Relaxed structures: ScAsS4

In ScAsS4, a fraction x of the Sc atoms was replaced by Al. Every composition used one cell of 24 atoms with 4 of these sites, and the atoms and the lattice relaxed.

ScAsS4 (I-4), relaxed in HSE06 (our DFT code):
{"group": "I-4", "cell": {"a": 6.14, "c": 8.675}, "sites": [["As", "2d", 0, 0.5, 0.75], ["S", "8g", 0.204, 0.7193, 0.6176], ["Sc", "2a", 0, 0, 0]]}

ScAsS4 (I-4), relaxed in r2SCAN (our DFT code):
{"group": "I-4", "cell": {"a": 6.12, "c": 8.391}, "sites": [["As", "2d", 0, 0.5, 0.75], ["S", "8g", 0.2016, 0.727, 0.6151], ["Sc", "2a", 0, 0, 0]]}

ScAsS4 (I-4), relaxed in r2SCAN+D3(BJ)-ATM (our DFT code):
{"group": "I-4", "cell": {"a": 6.068, "c": 8.102}, "sites": [["As", "2d", 0, 0.5, 0.75], ["S", "8g", 0.1998, 0.7351, 0.6138], ["Sc", "2a", 0, 0, 0]]}

Sc3AlAs4S16 (I-4), relaxed in PBEsol (our DFT code):
{"group": "I-4", "cell": {"a": 8.375, "c": 16.533}, "sites": [["Al", "2a", 0, 0, 0], ["As", "8g", 0.2391, 0.7512, 0.8766], ["S", "8g", 0.0239, 0.2483, 0.0552], ["S", "8g", 0.0269, 0.774, 0.802], ["S", "8g", 0.0278, 0.2756, 0.5556], ["S", "8g", 0.0303, 0.7645, 0.3144], ["Sc", "2b", 0, 0, 0.5], ["Sc", "2c", 0, 0.5, 0.25], ["Sc", "2d", 0, 0.5, 0.75]]}

Sc3AlAs4S16 (I-4), relaxed in r2SCAN (our DFT code):
{"group": "I-4", "cell": {"a": 8.454, "c": 17.504}, "sites": [["Al", "2a", 0, 0, 0], ["As", "8g", 0.2391, 0.7531, 0.8779], ["S", "8g", 0.0262, 0.2405, 0.0567], ["S", "8g", 0.0304, 0.766, 0.8065], ["S", "8g", 0.0337, 0.2684, 0.5573], ["S", "8g", 0.035, 0.7545, 0.3179], ["Sc", "2b", 0, 0, 0.5], ["Sc", "2c", 0, 0.5, 0.25], ["Sc", "2d", 0, 0.5, 0.75]]}

Sc3AlAs4S16 (I-4), relaxed in r2SCAN+D3(BJ)-ATM (our DFT code):
{"group": "I-4", "cell": {"a": 8.362, "c": 17.18}, "sites": [["Al", "2a", 0, 0, 0], ["As", "8g", 0.239, 0.7524, 0.8775], ["S", "8g", 0.024, 0.244, 0.0566], ["S", "8g", 0.0279, 0.7705, 0.8054], ["S", "8g", 0.0298, 0.2725, 0.5575], ["S", "8g", 0.0315, 0.7591, 0.3176], ["Sc", "2b", 0, 0, 0.5], ["Sc", "2c", 0, 0.5, 0.25], ["Sc", "2d", 0, 0.5, 0.75]]}

Sc3AlAs4S16 (I-4), relaxed in LDA (CP2K):
{"group": "I-4", "cell": {"a": 8.201, "c": 15.921}, "sites": [["Al", "2a", 0, 0, 0], ["As", "8g", 0.2387, 0.7496, 0.8758], ["S", "8g", 0.0205, 0.2822, 0.5553], ["S", "8g", 0.0205, 0.2545, 0.0544], ["S", "8g", 0.0215, 0.781, 0.7999], ["S", "8g", 0.0249, 0.7726, 0.3127], ["Sc", "2b", 0, 0, 0.5], ["Sc", "2c", 0, 0.5, 0.25], ["Sc", "2d", 0, 0.5, 0.75]]}

ScAlAs2S8 (P-4), relaxed in HSE06 (our DFT code):
{"group": "P-4", "cell": {"a": 5.88, "c": 9.131}, "sites": [["Al", "1a", 0, 0, 0], ["As", "2g", 0, 0.5, 0.7636], ["S", "4h", 0.2146, 0.2775, 0.6349], ["S", "4h", 0.2173, 0.7295, 0.8889], ["Sc", "1d", 0.5, 0.5, 0.5]]}

ScAlAs2S8 (P-4), relaxed in PBEsol (our DFT code):
{"group": "P-4", "cell": {"a": 5.75, "c": 8.858}, "sites": [["Al", "1a", 0, 0, 0], ["As", "2g", 0, 0.5, 0.7599], ["S", "4h", 0.2093, 0.2591, 0.6274], ["S", "4h", 0.2333, 0.7271, 0.89], ["Sc", "1d", 0.5, 0.5, 0.5]]}

ScAlAs2S8 (P-4), relaxed in r2SCAN (our DFT code):
{"group": "P-4", "cell": {"a": 5.814, "c": 9.124}, "sites": [["Al", "1a", 0, 0, 0], ["As", "2g", 0, 0.5, 0.7626], ["S", "4h", 0.2135, 0.2702, 0.6337], ["S", "4h", 0.2237, 0.7295, 0.8888], ["Sc", "1d", 0.5, 0.5, 0.5]]}

ScAlAs2S8 (P-4), relaxed in r2SCAN+D3(BJ)-ATM (our DFT code):
{"group": "P-4", "cell": {"a": 5.703, "c": 9.142}, "sites": [["Al", "1a", 0, 0, 0], ["As", "2g", 0, 0.5, 0.7618], ["S", "4h", 0.2125, 0.2616, 0.6331], ["S", "4h", 0.2314, 0.7292, 0.8881], ["Sc", "1d", 0.5, 0.5, 0.5]]}

ScAlAs2S8 (P-4), relaxed in LDA (CP2K):
{"group": "P-4", "cell": {"a": 5.538, "c": 8.894}, "sites": [["Al", "1a", 0, 0, 0], ["As", "2g", 0, 0.5, 0.7572], ["S", "4h", 0.207, 0.2435, 0.6238], ["S", "4h", 0.2468, 0.7267, 0.8891], ["Sc", "1d", 0.5, 0.5, 0.5]]}

ScAl3As4S16 (I-4), relaxed in PBEsol (our DFT code):
{"group": "I-4", "cell": {"a": 8.062, "c": 17.626}, "sites": [["Al", "2a", 0, 0, 0], ["Al", "2b", 0, 0, 0.5], ["Al", "2d", 0, 0.5, 0.75], ["As", "8g", 0.2395, 0.2535, 0.6226], ["S", "8g", 0.0131, 0.2557, 0.5542], ["S", "8g", 0.0164, 0.7464, 0.8113], ["S", "8g", 0.0234, 0.2483, 0.0608], ["S", "8g", 0.0254, 0.7712, 0.3116], ["Sc", "2c", 0, 0.5, 0.25]]}

ScAl3As4S16 (I-4), relaxed in r2SCAN (our DFT code):
{"group": "I-4", "cell": {"a": 8.176, "c": 17.907}, "sites": [["Al", "2a", 0, 0, 0], ["Al", "2b", 0, 0, 0.5], ["Al", "2d", 0, 0.5, 0.75], ["As", "8g", 0.2392, 0.2542, 0.6221], ["S", "8g", 0.0169, 0.2502, 0.5549], ["S", "8g", 0.0202, 0.7399, 0.8125], ["S", "8g", 0.0277, 0.2419, 0.0615], ["S", "8g", 0.0295, 0.7651, 0.3137], ["Sc", "2c", 0, 0.5, 0.25]]}

ScAl3As4S16 (I-4), relaxed in r2SCAN+D3(BJ)-ATM (our DFT code):
{"group": "I-4", "cell": {"a": 8.029, "c": 17.957}, "sites": [["Al", "2a", 0, 0, 0], ["Al", "2b", 0, 0, 0.5], ["Al", "2d", 0, 0.5, 0.75], ["As", "8g", 0.2395, 0.2539, 0.6223], ["S", "8g", 0.014, 0.2541, 0.555], ["S", "8g", 0.0171, 0.7439, 0.8123], ["S", "8g", 0.0236, 0.2456, 0.0618], ["S", "8g", 0.0254, 0.7691, 0.3139], ["Sc", "2c", 0, 0.5, 0.25]]}

ScAl3As4S16 (I-4), relaxed in LDA (CP2K):
{"group": "I-4", "cell": {"a": 7.733, "c": 17.921}, "sites": [["Al", "2a", 0, 0, 0], ["Al", "2b", 0, 0, 0.5], ["Al", "2d", 0, 0.5, 0.75], ["As", "8g", 0.2399, 0.2528, 0.6231], ["S", "8g", 0.0066, 0.2628, 0.5544], ["S", "8g", 0.01, 0.7541, 0.8105], ["S", "8g", 0.0156, 0.2555, 0.0608], ["S", "8g", 0.0172, 0.7787, 0.3113], ["Sc", "2c", 0, 0.5, 0.25]]}

AlAsS4 (I-4), relaxed in HSE06 (our DFT code):
{"group": "I-4", "cell": {"a": 5.763, "c": 8.916}, "sites": [["Al", "2a", 0, 0, 0], ["As", "2c", 0, 0.5, 0.25], ["S", "8g", 0.2202, 0.2661, 0.1216]]}

AlAsS4 (I-4), relaxed in r2SCAN (our DFT code):
{"group": "I-4", "cell": {"a": 5.707, "c": 8.934}, "sites": [["Al", "2a", 0, 0, 0], ["As", "2c", 0, 0.5, 0.25], ["S", "8g", 0.2257, 0.2657, 0.1214]]}

AlAsS4 (I-4), relaxed in r2SCAN+D3(BJ)-ATM (our DFT code):
{"group": "I-4", "cell": {"a": 5.599, "c": 8.984}, "sites": [["Al", "2a", 0, 0, 0], ["As", "2c", 0, 0.5, 0.25], ["S", "8g", 0.2331, 0.266, 0.1216]]}

AlAsS4 (I-4), relaxed in LDA (CP2K) (doubtful: it relaxed to a cell whose proportions differ from the given one's by over 8%):
{"group": "I-4", "cell": {"a": 5.366, "c": 9.082}, "sites": [["Al", "2a", 0, 0, 0], ["As", "2c", 0, 0.5, 0.25], ["S", "8g", 0.2324, 0.7514, 0.3809]]}
